Relaxed structures: InSnBr3

In InSnBr3, one In atom in 6 was replaced by Mn, Cd or Pb. All runs used one cell of 30 atoms, in which the atoms and the lattice relaxed.

Mn substituting for In in InSnBr3 (R3c), 1 in 6, spin-polarized, relaxed in PBEsol:
30
Lattice="3.8149 6.6076 0 3.8149 -6.6076 0 0 0 -20.6121" pbc="T T T"
Br 2.242 0.166 -19.674
Br 6.365 1.859 -19.674
Br 2.838 4.583 -19.674
Sn 3.815 2.203 -18.05
In 3.815 -2.203 -17.648
Br 4.98 0.255 -16.214
Br 1.546 2.168 -16.214
Br 4.919 4.185 -16.214
Sn 0 0 -14.697
In 3.815 2.203 -13.892
Br 3.126 -4.495 -12.861
Br 6.144 -1.653 -12.861
Br 2.175 -0.46 -12.861
Sn 3.815 -2.203 -11.143
In 0 0 -10.527
Br 5.331 -3.905 -9.3
Br 1.582 -2.665 -9.3
Br 4.531 -0.038 -9.3
Sn 3.815 2.203 -7.603
In 3.815 -2.203 -7.016
Br 2.361 0.457 -5.661
Br 6.053 1.816 -5.661
Br 3.03 4.334 -5.661
Sn 0 0 -4.109
In 3.815 2.203 -3.355
Br 4.537 -4.524 -2.024
Br 1.444 -1.667 -2.024
Br 5.464 -0.417 -2.024
Mn 0 0 -0.458
Sn 3.815 -2.203 -0.289

Cd substituting for In in InSnBr3 (R3c), 1 in 6, relaxed in PBEsol:
30
Lattice="3.8068 6.5936 0 3.8068 -6.5936 0 0 0 -21.0729" pbc="T T T"
Br 2.412 0.014 -20.033
Br 6.396 2.082 -20.033
Br 2.613 4.498 -20.033
Sn 3.807 2.198 -18.394
In 3.807 -2.198 -17.882
Br 5.125 0.358 -16.544
Br 1.554 1.976 -16.544
Br 4.741 4.259 -16.544
Sn 0 0 -14.908
In 3.807 2.198 -14.221
Br 3.085 -4.459 -13.066
Br 6.126 -1.693 -13.066
Br 2.21 -0.442 -13.066
Sn 3.807 -2.198 -11.372
In 0 0 -10.75
Br 5.314 -3.917 -9.481
Br 1.565 -2.643 -9.481
Br 4.542 -0.033 -9.481
Sn 3.807 2.198 -7.819
In 3.807 -2.198 -7.207
Br 2.323 0.445 -5.857
Br 6.067 1.789 -5.857
Br 3.031 4.36 -5.857
Sn 0 0 -4.285
In 3.807 2.198 -3.588
Br 4.596 -4.486 -2.186
Br 1.43 -1.737 -2.186
Br 5.394 -0.37 -2.186
Sn 3.807 -2.198 -0.54
Cd 0 0 -0.36

Cd substituting for In in InSnBr3 (R3c), 1 in 6, relaxed in r2SCAN:
30
Lattice="3.9495 6.8407 0 3.9495 -6.8407 0 0 0 -20.2878" pbc="T T T"
Br 2.383 0.192 -19.283
Br 6.541 1.968 -19.283
Br 2.924 4.681 -19.283
Sn 3.949 2.28 -17.571
In 3.949 -2.28 -17.356
Br 4.904 0.244 -15.773
Br 1.708 2.472 -15.773
Br 5.236 4.125 -15.773
Sn 0 0 -14.49
In 3.949 2.28 -13.411
Br 3.281 -4.772 -12.695
Br 6.442 -1.614 -12.695
Br 2.126 -0.455 -12.695
Sn 3.949 -2.28 -11.024
In 0 0 -10.313
Br 5.561 -3.877 -9.258
Br 1.761 -2.877 -9.258
Br 4.527 -0.087 -9.258
Sn 3.949 2.28 -7.555
In 3.949 -2.28 -6.909
Br 2.342 0.607 -5.69
Br 6.203 1.725 -5.69
Br 3.304 4.51 -5.69
Sn 0 0 -4.164
In 3.949 2.28 -3.277
Br 4.648 -4.602 -2.087
Br 1.589 -1.724 -2.087
Br 5.611 -0.514 -2.087
Sn 3.949 -2.28 -0.424
Cd 0 0 -0.321

Pb substituting for In in InSnBr3 (R3c), 1 in 6, relaxed in PBEsol:
30
Lattice="3.8776 6.7163 0 3.8776 -6.7163 0 0 0 -20.8306" pbc="T T T"
Br 2.63 -4.308 -19.698
Br 6.294 -2.284 -19.698
Br 2.709 -0.124 -19.698
Sn 3.878 2.239 -18.112
In 3.878 -2.239 -17.423
Br 5.269 0.478 -16.301
Br 1.657 1.914 -16.301
Br 4.706 4.324 -16.301
Sn 0 0 -14.695
In 3.878 2.239 -13.961
Br 3.165 -4.556 -12.893
Br 6.241 -1.697 -12.893
Br 2.227 -0.463 -12.893
Sn 3.878 -2.239 -11.243
In 0 0 -10.578
Br 5.395 -3.974 -9.397
Br 1.616 -2.686 -9.397
Br 4.621 -0.057 -9.397
Sn 3.878 2.239 -7.795
In 3.878 -2.239 -7.148
Br 2.333 0.497 -5.897
Br 6.158 1.771 -5.897
Br 3.142 4.448 -5.897
Sn 0 0 -4.32
In 3.878 2.239 -3.671
Br 4.716 -4.562 -2.27
Br 1.447 -1.803 -2.27
Br 5.471 -0.352 -2.27
Sn 3.878 -2.239 -0.624
Pb 0 0 -0.289
